Relaxed structures: Hf3Si3N8

In Hf3Si3N8, every N atom was replaced by P or As. Each began in the structure of Hf3Si3N8, and the atoms and the lattice relaxed within its symmetry.

Hf3Si3P8 (C2), relaxed in PBEsol (VASP):
{"group": "C2", "cell": {"a": 11.14, "b": 8.515, "c": 7.489, "beta": 130.44}, "sites": [["Hf", "2b", 0, 0.2408, 0.5], ["Hf", "4c", 0.0007, 0.7335, 0.7455], ["P", "4c", 0.0046, 0.0409, 0.7735], ["P", "4c", 0.006, 0.4396, 0.7706], ["P", "4c", 0.205, 0.7521, 0.1998], ["P", "4c", 0.2206, 0.7833, 0.7103], ["Si", "2a", 0, 0.2329, 0], ["Si", "4c", 0.246, 0.0138, 0.8842]]}

Hf3Si3As8 (C2), relaxed in PBEsol (VASP):
{"group": "C2", "cell": {"a": 11.695, "b": 8.855, "c": 7.733, "beta": 131.35}, "sites": [["As", "4c", 0.0001, 0.9642, 0.2366], ["As", "4c", 0.0007, 0.5616, 0.2429], ["As", "4c", 0.2064, 0.2381, 0.1964], ["As", "4c", 0.216, 0.217, 0.7276], ["Hf", "2b", 0, 0.7651, 0.5], ["Hf", "4c", 0.0098, 0.2715, 0.26], ["Si", "2a", 0, 0.77, 0], ["Si", "4c", 0.2449, 0.98, 0.6128]]}
